Relaxed structures: Cd6S2Se3Te

One point defect at a time was put into Cd6S2Se3Te: S-on-Se antisite (site 3 of 3); Cd interstitial. The perfect cell has 24 atoms. Its lattice was held, and the atoms relaxed.

Cd6S2Se3Te (Pm), relaxed in PBEsol (VASP):
{"group": "Pm", "cell": {"a": 7.429, "b": 4.297, "c": 10.507, "beta": 90.15}, "sites": [["Cd", "1a", 0.1688, 0, 0.3407], ["Cd", "1a", 0.4803, 0, 0.9995], ["Cd", "1a", 0.8227, 0, 0.6466], ["Cd", "1b", 0.0221, 0.5, 0.0052], ["Cd", "1b", 0.3434, 0.5, 0.673], ["Cd", "1b", 0.6632, 0.5, 0.3349], ["S", "1b", 0.3375, 0.5, 0.9164], ["S", "1b", 0.6616, 0.5, 0.5771], ["Se", "1a", 0.1709, 0, 0.59], ["Se", "1a", 0.4972, 0, 0.2497], ["Se", "1b", 0.0014, 0.5, 0.256], ["Te", "1a", 0.8308, 0, 0.9109]]}

A neutral S-on-Se antisite (site 3 of 3) in Cd6S2Se3Te (Pm), 24-atom cell, relaxed in r2SCAN (VASP):
24
Lattice="-7.489 4.335 -0.014 7.489 4.335 0.014 -0.0199 4.335 -10.5963" pbc="T T T"
S -4.977 8.654 -9.746
S 2.512 8.686 -9.732
Te -1.291 10.837 -9.654
Te -1.305 6.502 -9.64
Cd -4.926 8.666 -7.158
Cd 2.563 8.674 -7.144
Cd -1.339 6.502 -6.817
Cd 6.155 6.502 -6.837
Se -6.213 6.502 -6.26
Se 1.284 6.502 -6.235
S -2.552 4.326 -6.095
S -2.552 8.679 -6.095
Cd -6.229 6.502 -3.613
Cd 1.32 6.502 -3.58
Cd -2.56 4.277 -3.521
Cd 4.929 4.392 -3.507
Se 0.003 4.34 -2.717
Se -3.76 6.502 -2.661
S 3.715 6.502 -2.653
Se 0.003 8.665 -2.717
Cd -7.333 4.343 -0.069
Cd 0.156 4.327 -0.055
Cd 3.608 6.502 -0.085
Cd 3.589 2.167 0.005

A neutral S-on-Se antisite (site 3 of 3) in Cd6S2Se3Te (Pm), 24-atom cell, relaxed in PBEsol (VASP):
24
Lattice="-7.4286 4.2969 -0.0096 7.4286 4.2969 0.0096 -0.0136 4.2969 -10.5069" pbc="T T T"
S -4.925 8.578 -9.66
S 2.504 8.61 -9.65
Te -1.286 6.445 -9.556
Te -1.272 10.742 -9.574
Cd -4.884 8.59 -7.095
Cd 2.544 8.597 -7.085
Cd -1.33 6.445 -6.76
Cd 6.103 6.445 -6.787
Se -6.165 6.445 -6.206
Se 1.272 6.445 -6.183
S -2.53 4.287 -6.044
S -2.53 8.603 -6.044
Cd -6.176 6.445 -3.58
Cd -2.538 4.237 -3.492
Cd 4.89 4.356 -3.482
Cd 1.312 6.445 -3.549
Se 0.003 4.302 -2.691
Se 0.003 8.588 -2.691
Se -3.727 6.445 -2.637
S 3.687 6.445 -2.631
Cd -7.268 4.306 -0.061
Cd 0.16 4.288 -0.052
Cd 3.583 6.445 -0.087
Cd 3.563 2.148 0.003

A neutral Cd interstitial in Cd6S2Se3Te (Pm), 24-atom cell, relaxed in r2SCAN (VASP):
25
Lattice="-7.489 4.335 -0.014 7.489 4.335 0.014 -0.0199 4.335 -10.5963" pbc="T T T"
S 2.441 8.67 -9.8
Te -1.331 6.413 -9.702
S -4.942 8.67 -9.704
Te -1.331 10.927 -9.702
Cd -0.117 8.67 -7.926
Cd -4.82 8.67 -7.119
Cd 2.557 8.67 -7.122
Cd -1.322 6.373 -6.765
Cd 6.167 6.632 -6.751
Se 1.334 6.398 -6.189
Se -6.155 6.607 -6.203
S -2.622 4.335 -6.08
S -2.505 8.67 -6.064
Cd -6.199 6.515 -3.597
Cd 1.29 6.489 -3.582
Cd -2.598 4.335 -3.502
Cd 4.995 4.335 -3.501
Se -0.041 4.335 -2.805
Se 0.052 8.67 -2.741
Se -3.759 6.519 -2.646
Se 3.73 6.485 -2.632
Cd 0.061 4.335 -0.232
Cd -7.234 4.335 -0.128
Cd 3.546 2.181 -0.009
Cd 3.546 6.489 -0.009

A neutral Cd interstitial in Cd6S2Se3Te (Pm), 24-atom cell, relaxed in PBEsol (VASP):
25
Lattice="-7.4286 4.2969 -0.0096 7.4286 4.2969 0.0096 -0.0136 4.2969 -10.5069" pbc="T T T"
S 2.419 8.594 -9.69
Te -1.314 6.348 -9.615
S -4.878 8.594 -9.615
Te -1.314 10.839 -9.615
Cd -0.099 8.594 -7.866
Cd -4.785 8.594 -7.053
Cd 2.575 8.594 -7.055
Cd -1.33 6.321 -6.722
Cd 6.099 6.57 -6.712
Se 1.31 6.362 -6.163
Se -6.118 6.529 -6.172
S -2.584 4.297 -6.003
S -2.48 8.594 -6.022
Cd -6.15 6.444 -3.579
Cd 1.278 6.446 -3.569
Cd 4.955 4.297 -3.482
Cd -2.563 4.297 -3.443
Se -0.02 4.297 -2.784
Se 0.046 8.594 -2.708
Se 3.696 6.425 -2.61
Se -3.732 6.465 -2.619
Cd 0.051 4.297 -0.227
Cd -7.153 4.297 -0.111
Cd 3.515 2.17 -0.007
Cd 3.515 6.423 -0.007
